Relaxed structures: GaNbO4

Films of GaNbO4 with (001) faces were cut to different thicknesses. Each has the bulk's composition, and bare surfaces. Indices refer to the conventional cell of the ordered crystal (P2/c). The in-plane lattice was held at the bulk's, and all atoms relaxed.

The (001) surface of GaNbO4 (P2/c), 4.9 Å film, relaxed in HSE06:
12
Lattice="4.6081 0 0 0 5.5654 0 0 0 17.1725" pbc="T T F"
O 3.296 5.204 6.545
O 3.474 2.39 6.613
Nb 2.562 3.802 7.393
Ga 4.282 0.945 7.49
O 0.893 4.8 7.929
O 1.238 1.974 8.059
O 3.232 3.592 9.113
O 3.577 0.765 9.243
Ga 0.188 4.621 9.683
Nb 1.907 1.763 9.78
O 1.174 0.362 10.628
O 0.995 3.176 10.56

The (001) surface of GaNbO4 (P2/c), 4.9 Å film, relaxed in PBEsol:
12
Lattice="4.6091 0 0 0 5.5717 0 0 0 17.1725" pbc="T T F"
O 3.284 5.195 6.529
O 3.502 2.374 6.615
Nb 2.556 3.784 7.393
Ga 4.293 0.915 7.487
O 0.884 4.821 7.919
O 1.249 1.987 8.047
O 3.221 3.585 9.126
O 3.586 0.751 9.253
Ga 0.178 4.656 9.686
Nb 1.914 1.788 9.779
O 1.186 0.377 10.644
O 0.969 3.197 10.557

The (001) surface of GaNbO4 (P2/c), 4.9 Å film, relaxed in r2SCAN:
12
Lattice="4.615 0 0 0 5.5736 0 0 0 17.1725" pbc="T T F"
O 3.284 5.22 6.536
O 3.516 2.39 6.62
Nb 2.563 3.799 7.388
Ga 4.306 0.928 7.487
O 0.878 4.815 7.926
O 1.253 1.975 8.046
O 3.223 3.598 9.126
O 3.598 0.759 9.247
Ga 0.17 4.646 9.686
Nb 1.913 1.775 9.785
O 1.192 0.354 10.637
O 0.96 3.184 10.553

The (001) surface of GaNbO4 (P2/c), 4.9 Å film, relaxed in r2SCAN+D3(BJ)-ATM:
12
Lattice="4.6047 0 0 0 5.5652 0 0 0 17.1725" pbc="T T F"
O 3.268 5.216 6.533
O 3.516 2.388 6.619
Nb 2.558 3.791 7.388
Ga 4.3 0.923 7.485
O 0.871 4.807 7.925
O 1.255 1.974 8.043
O 3.212 3.591 9.13
O 3.596 0.759 9.248
Ga 0.166 4.643 9.688
Nb 1.908 1.774 9.784
O 1.199 0.35 10.639
O 0.95 3.177 10.554

The (001) surface of GaNbO4 (P2/c), 7.4 Å film, relaxed in HSE06:
18
Lattice="4.6081 0 0 0 5.5654 0 0 0 19.6467" pbc="T T F"
O 3.283 5.081 6.533
O 3.518 2.292 6.621
Nb 2.504 3.684 7.347
Ga 4.439 0.837 7.417
O 0.897 4.851 8.007
O 1.253 2.07 8.14
O 3.274 3.47 9.045
O 3.474 0.627 9.069
Nb 2.217 1.766 9.823
Ga 4.522 4.688 9.823
O 0.961 0.627 10.578
O 1.161 3.47 10.602
O 3.181 2.07 11.507
O 3.538 4.851 11.64
Ga 4.605 0.837 12.23
Nb 1.931 3.684 12.3
O 0.917 2.292 13.026
O 1.152 5.081 13.114

The (001) surface of GaNbO4 (P2/c), 7.4 Å film, relaxed in PBEsol:
18
Lattice="4.6091 0 0 0 5.5717 0 0 0 19.6467" pbc="T T F"
O 3.297 5.087 6.528
O 3.528 2.29 6.611
Nb 2.496 3.683 7.343
Ga 4.44 0.836 7.411
O 0.906 4.856 8.01
O 1.25 2.076 8.129
O 3.281 3.472 9.045
O 3.475 0.627 9.067
Nb 2.218 1.782 9.823
Ga 4.523 4.701 9.823
O 0.961 0.627 10.579
O 1.155 3.472 10.601
O 3.186 2.076 11.518
O 3.53 4.856 11.636
Ga 4.606 0.836 12.236
Nb 1.94 3.683 12.303
O 0.908 2.29 13.036
O 1.139 5.087 13.118

The (001) surface of GaNbO4 (P2/c), 7.4 Å film, relaxed in r2SCAN:
18
Lattice="4.615 0 0 0 5.5736 0 0 0 19.6467" pbc="T T F"
O 3.304 5.1 6.525
O 3.537 2.294 6.613
Nb 2.51 3.694 7.339
Ga 4.453 0.84 7.414
O 0.905 4.858 8.013
O 1.251 2.067 8.127
O 3.288 3.472 9.047
O 3.484 0.621 9.063
Nb 2.221 1.767 9.823
Ga 4.528 4.696 9.823
O 0.958 0.621 10.584
O 1.154 3.472 10.6
O 3.191 2.067 11.519
O 3.536 4.858 11.634
Ga 4.603 0.84 12.233
Nb 1.931 3.694 12.308
O 0.905 2.294 13.033
O 1.138 5.1 13.122

The (001) surface of GaNbO4 (P2/c), 7.4 Å film, relaxed in r2SCAN+D3(BJ)-ATM:
18
Lattice="4.6047 0 0 0 5.5652 0 0 0 19.6467" pbc="T T F"
O 3.297 5.095 6.523
O 3.53 2.291 6.612
Nb 2.505 3.69 7.34
Ga 4.444 0.84 7.414
O 0.904 4.85 8.015
O 1.247 2.064 8.128
O 3.282 3.464 9.048
O 3.476 0.617 9.062
Nb 2.216 1.765 9.823
Ga 4.518 4.688 9.823
O 0.956 0.617 10.585
O 1.15 3.464 10.598
O 3.184 2.064 11.519
O 3.528 4.85 11.632
Ga 4.592 0.84 12.233
Nb 1.927 3.69 12.306
O 0.901 2.291 13.034
O 1.135 5.095 13.124

The (001) surface of GaNbO4 (P2/c), 9.9 Å film, relaxed in HSE06:
24
Lattice="4.6081 0 0 0 5.5654 0 0 0 22.1208" pbc="T T F"
O 3.302 5.126 6.525
O 3.5 2.334 6.591
Ga 4.382 0.892 7.43
Nb 2.529 3.729 7.351
O 0.918 4.927 8.02
O 1.229 2.127 8.133
O 3.297 3.525 9.021
O 3.458 0.702 9.085
Nb 2.102 1.787 9.818
Ga 0.038 4.697 9.757
O 1.185 3.427 10.643
O 0.937 0.635 10.663
O 3.215 2.139 11.478
O 3.464 4.93 11.458
Nb 2.299 3.778 12.303
Ga 4.363 0.868 12.364
O 0.942 4.864 13.036
O 1.103 2.04 13.1
O 3.172 3.438 13.988
O 3.482 0.639 14.101
Ga 0.019 4.674 14.69
Nb 1.871 1.837 14.769
O 0.901 3.231 15.53
O 1.099 0.439 15.596

The (001) surface of GaNbO4 (P2/c), 9.9 Å film, relaxed in PBEsol:
24
Lattice="4.6091 0 0 0 5.5717 0 0 0 22.1208" pbc="T T F"
O 3.318 5.121 6.519
O 3.511 2.322 6.581
Nb 2.524 3.719 7.348
Ga 4.388 0.883 7.424
O 0.933 4.931 8.023
O 1.226 2.13 8.119
O 3.304 3.515 9.024
O 3.463 0.689 9.084
Nb 2.107 1.795 9.815
Ga 0.035 4.707 9.76
O 1.179 3.429 10.643
O 0.936 0.638 10.674
O 3.466 4.933 11.447
O 3.223 2.143 11.478
Nb 2.294 3.777 12.306
Ga 4.367 0.865 12.361
O 0.939 4.883 13.036
O 1.098 2.057 13.097
O 3.175 3.442 14.002
O 3.468 0.641 14.098
Ga 0.014 4.689 14.697
Nb 1.877 1.853 14.772
O 0.891 3.249 15.54
O 1.083 0.45 15.602

The (001) surface of GaNbO4 (P2/c), 9.9 Å film, relaxed in r2SCAN:
24
Lattice="4.615 0 0 0 5.5736 0 0 0 22.1208" pbc="T T F"
O 3.327 5.144 6.517
O 3.522 2.336 6.582
Nb 2.538 3.739 7.342
Ga 4.404 0.897 7.425
O 0.932 4.937 8.026
O 1.23 2.126 8.118
O 3.312 3.526 9.022
O 3.474 0.695 9.078
Nb 2.11 1.787 9.815
Ga 0.034 4.707 9.759
O 1.178 3.432 10.639
O 0.938 0.631 10.672
O 3.469 4.942 11.448
O 3.229 2.141 11.482
Nb 2.297 3.787 12.305
Ga 4.373 0.867 12.362
O 0.933 4.879 13.043
O 1.095 2.048 13.098
O 3.177 3.448 14.003
O 3.475 0.636 14.095
Ga 0.003 4.677 14.695
Nb 1.869 1.835 14.779
O 0.885 3.238 15.539
O 1.08 0.43 15.604

The (001) surface of GaNbO4 (P2/c), 9.9 Å film, relaxed in r2SCAN+D3(BJ)-ATM:
24
Lattice="4.6047 0 0 0 5.5652 0 0 0 22.1208" pbc="T T F"
O 3.321 5.138 6.517
O 3.516 2.333 6.583
Nb 2.533 3.734 7.345
Ga 4.397 0.896 7.427
O 0.931 4.929 8.03
O 1.227 2.123 8.119
O 3.305 3.517 9.026
O 3.467 0.691 9.078
Nb 2.107 1.784 9.817
Ga 0.032 4.7 9.761
O 1.173 3.426 10.64
O 0.937 0.629 10.675
O 3.46 4.936 11.446
O 3.224 2.139 11.481
Nb 2.29 3.781 12.304
Ga 4.365 0.865 12.359
O 0.93 4.874 13.042
O 1.092 2.048 13.095
O 3.17 3.442 14.001
O 3.466 0.636 14.091
Ga 0.001 4.67 14.693
Nb 1.864 1.831 14.776
O 0.881 3.232 15.537
O 1.076 0.427 15.604

The (001) surface of GaNbO4 (P2/c), 12.4 Å film, relaxed in HSE06:
30
Lattice="4.6081 0 0 0 5.5654 0 0 0 24.5949" pbc="T T F"
O 3.294 5.085 6.539
O 3.514 2.295 6.6
Nb 2.518 3.68 7.349
Ga 4.406 0.85 7.431
O 0.912 4.881 8.031
O 1.242 2.086 8.142
O 3.285 3.483 9.026
O 3.471 0.66 9.084
Nb 2.157 1.764 9.834
Ga 0.002 4.669 9.774
O 1.164 3.405 10.648
O 0.958 0.603 10.67
O 3.229 2.126 11.454
O 3.452 4.895 11.468
Ga 4.487 0.902 12.297
Nb 2.183 3.803 12.297
O 1.137 2.126 13.141
O 0.913 4.895 13.127
O 3.407 0.603 13.925
O 3.201 3.405 13.947
Nb 2.209 1.764 14.761
Ga 4.364 4.669 14.821
O 0.894 0.66 15.511
O 1.08 3.483 15.569
O 3.124 2.086 16.453
O 3.453 4.881 16.564
Ga 4.568 0.85 17.164
Nb 1.848 3.68 17.246
O 0.852 2.295 17.995
O 1.071 5.085 18.056

The (001) surface of GaNbO4 (P2/c), 12.4 Å film, relaxed in PBEsol:
30
Lattice="4.6091 0 0 0 5.5717 0 0 0 24.5949" pbc="T T F"
O 3.313 5.088 6.531
O 3.529 2.29 6.587
Nb 2.515 3.677 7.342
Ga 4.414 0.847 7.421
O 0.929 4.888 8.029
O 1.243 2.092 8.125
O 3.294 3.482 9.025
O 3.48 0.657 9.081
Nb 2.162 1.777 9.829
Ga 0.004 4.682 9.772
O 1.159 3.407 10.643
O 0.966 0.603 10.676
O 3.236 2.137 11.457
O 3.458 4.905 11.46
Ga 4.488 0.901 12.297
Nb 2.183 3.804 12.297
O 1.13 2.137 13.138
O 0.908 4.905 13.135
O 3.4 0.603 13.919
O 3.207 3.407 13.952
Nb 2.205 1.777 14.766
Ga 4.363 4.682 14.823
O 0.886 0.657 15.514
O 1.072 3.482 15.57
O 3.124 2.092 16.469
O 3.438 4.888 16.566
Ga 4.562 0.847 17.174
Nb 1.851 3.677 17.253
O 0.837 2.29 18.008
O 1.054 5.088 18.064

The (001) surface of GaNbO4 (P2/c), 12.4 Å film, relaxed in r2SCAN:
30
Lattice="4.615 0 0 0 5.5736 0 0 0 24.5949" pbc="T T F"
O 3.325 5.104 6.528
O 3.542 2.297 6.588
Nb 2.532 3.69 7.336
Ga 4.432 0.855 7.423
O 0.931 4.891 8.033
O 1.248 2.084 8.125
O 3.305 3.486 9.024
O 3.493 0.655 9.074
Nb 2.168 1.763 9.83
Ga 0.006 4.678 9.771
O 1.162 3.408 10.641
O 0.966 0.595 10.677
O 3.245 2.129 11.458
O 3.465 4.907 11.458
Ga 4.494 0.899 12.297
Nb 2.186 3.813 12.297
O 1.128 2.129 13.137
O 0.908 4.907 13.137
O 3.406 0.595 13.918
O 3.21 3.408 13.954
Nb 2.204 1.763 14.765
Ga 4.367 4.678 14.824
O 0.88 0.655 15.521
O 1.067 3.486 15.571
O 3.124 2.084 16.47
O 3.441 4.891 16.562
Ga 4.555 0.855 17.172
Nb 1.84 3.69 17.259
O 0.83 2.297 18.007
O 1.047 5.104 18.067

The (001) surface of GaNbO4 (P2/c), 12.4 Å film, relaxed in r2SCAN+D3(BJ)-ATM:
30
Lattice="4.6047 0 0 0 5.5652 0 0 0 24.5949" pbc="T T F"
O 3.32 5.099 6.53
O 3.537 2.295 6.591
Nb 2.528 3.686 7.341
Ga 4.426 0.854 7.427
O 0.932 4.883 8.038
O 1.246 2.082 8.128
O 3.3 3.478 9.029
O 3.487 0.652 9.077
Nb 2.165 1.76 9.832
Ga 0.006 4.671 9.775
O 1.158 3.401 10.643
O 0.967 0.591 10.681
O 3.24 2.128 11.459
O 3.457 4.902 11.457
Ga 4.484 0.898 12.297
Nb 2.181 3.808 12.297
O 1.122 2.128 13.136
O 0.905 4.902 13.138
O 3.395 0.591 13.914
O 3.204 3.401 13.952
Nb 2.197 1.76 14.763
Ga 4.356 4.671 14.82
O 0.875 0.652 15.518
O 1.062 3.478 15.566
O 3.117 2.082 16.467
O 3.431 4.883 16.557
Ga 4.541 0.854 17.168
Nb 1.834 3.686 17.254
O 0.825 2.295 18.004
O 1.042 5.099 18.065
